Relaxed structures: VSi2

Biaxial strain was applied to VSi2 in the (0001) plane. Positive strain is tensile. The atoms and the rest of the lattice relaxed, so that the only stress is the imposed one.

VSi2 (P6222), +1% biaxial strain in the (0001) plane, relaxed in PBEsol (VASP):
{"group": "P6_222", "cell": {"a": 4.571, "c": 6.299}, "sites": [["Si", "6j", 0.163, 0.326, 0.5], ["V", "3d", 0, 0.5, "1/6"]]}

VSi2 (P6222), +2% biaxial strain in the (0001) plane, relaxed in PBEsol (VASP):
{"group": "P6_222", "cell": {"a": 4.616, "c": 6.28}, "sites": [["Si", "6j", 0.1629, 0.3257, 0.5], ["V", "3d", 0, 0.5, "1/6"]]}

VSi2 (P6222), +3% biaxial strain in the (0001) plane, relaxed in PBEsol (VASP):
{"group": "P6_222", "cell": {"a": 4.661, "c": 6.261}, "sites": [["Si", "6j", 0.1628, 0.3256, 0.5], ["V", "3d", 0, 0.5, "1/6"]]}

VSi2 (P6222), +3% biaxial strain in the (0001) plane, other dimensions held, relaxed in PBEsol (VASP):
{"group": "P6_222", "cell": {"a": 4.661, "c": 6.319}, "sites": [["Si", "6j", 0.1627, 0.3255, 0.5], ["V", "3d", 0, 0.5, "1/6"]]}
